Trigonal Hg3Ga2O6 from first principles

Hg3Ga2O6 was derived from Sr3B2O6 (R-3c) by replacing B by Ga, then replacing Sr by Hg.

Method
HSE06: hybrid DFT (VASP), gave the structure
r2SCAN: meta-GGA DFT (VASP), relaxed for itself
SevenNet-0+D3(BJ): machine-learned potential, relaxed for itself

Computing times, on virtual CPUs of a shared Intel Xeon server
Method | k-points | One run
HSE06 (VASP) | 2×2×2 | 6.5 min on 16 CPUs
r2SCAN (VASP) | 3×3×3 | 5.4 min on 2 CPUs
r2SCAN+rVV10 (VASP) | 3×3×3 | 4.9 min on 4 CPUs
TASK (VASP) | 3×3×3 | 12 min on 4 CPUs
HSEsol (VASP) | 2×2×2 | 4.4 min on 16 CPUs
SevenNet-0+D3(BJ) | n/a | under 1 s on 1 CPU
One run is the wall time to compute the 22-atom cell from scratch, at fixed geometry with those k-points, plus any analysis of its bands, orbitals and charges, which differs between methods. Semilocal runs correct the energies, forces and stresses of HSE06 (VASP) for a coarse k-mesh, and a single run's time leaves them out.

A machine-learned potential finds that this structure, once disturbed, distorts and gains at least 128 meV per atom. Spin-orbit coupling is left out of the properties listed below, though the crystal holds Hg. The HSE06 k-mesh is coarse, which can put its gap about 0.1 eV off.

Structure
data_Hg3Ga2O6
_symmetry_space_group_name_H-M 'R-3c'
_symmetry_Int_Tables_number 167
_cell_length_a 9.844
_cell_length_b 9.844
_cell_length_c 15.079
_cell_angle_alpha 90
_cell_angle_beta 90
_cell_angle_gamma 120
loop_
_atom_site_label
_atom_site_fract_x
_atom_site_fract_y
_atom_site_fract_z
Ga1 0 0 0.1007
O1 0.2076 0.099 0.0987
Hg1 0 0.3443 0.25

Ga has 3 O at 1.77 Å.

Stability
At 0 K, SevenNet-0+D3(BJ) finds almost no stiffness against one strain.

Properties
Property | HSE06 | r2SCAN | SevenNet-0+D3(BJ)
Band gap (eV) | 3.29 | 1.82 | n/a
Formation energy (eV/atom) | −0.788 | −0.856 | −0.846
Volume per atom (Å³) | 19.17 | 17.24 | 17.53
Harmonic-mean electron mass (m_e) | n/a | 0.777 | n/a
Harmonic-mean hole mass (m_e) | n/a | 2.42 | n/a

In HSE06 the gap is direct; the valence edge is mainly O p; the conduction edge is mainly O p and Hg d.